Relaxed structures: Cu3AsSe4

Hydrostatic pressure was applied to Cu3AsSe4. The atoms and the lattice relaxed at each pressure.

Cu3AsSe4 (I-42m), relaxed in LDA (GPAW):
{"group": "I-42m", "cell": {"a": 5.483, "c": 10.862}, "sites": [["As", "2a", 0, 0, 0], ["Cu", "2b", 0, 0, 0.5], ["Cu", "4d", 0, 0.5, 0.25], ["Se", "8i", 0.2417, 0.2417, 0.3694]]}

Cu3AsSe4 (I-42m), at 1.5 GPa, relaxed in LDA (GPAW):
{"group": "I-42m", "cell": {"a": 5.452, "c": 10.792}, "sites": [["As", "2a", 0, 0, 0], ["Cu", "2b", 0, 0, 0.5], ["Cu", "4d", 0, 0.5, 0.25], ["Se", "8i", 0.2418, 0.2418, 0.3694]]}

Cu3AsSe4 (I-42m), at 3 GPa, relaxed in LDA (GPAW):
{"group": "I-42m", "cell": {"a": 5.423, "c": 10.727}, "sites": [["As", "2a", 0, 0, 0], ["Cu", "2b", 0, 0, 0.5], ["Cu", "4d", 0, 0.5, 0.25], ["Se", "8i", 0.2419, 0.2419, 0.3695]]}

Cu3AsSe4 (I-42m), at 6 GPa, relaxed in LDA (GPAW):
{"group": "I-42m", "cell": {"a": 5.371, "c": 10.609}, "sites": [["As", "2a", 0, 0, 0], ["Cu", "2b", 0, 0, 0.5], ["Cu", "4d", 0, 0.5, 0.25], ["Se", "8i", 0.242, 0.242, 0.3695]]}
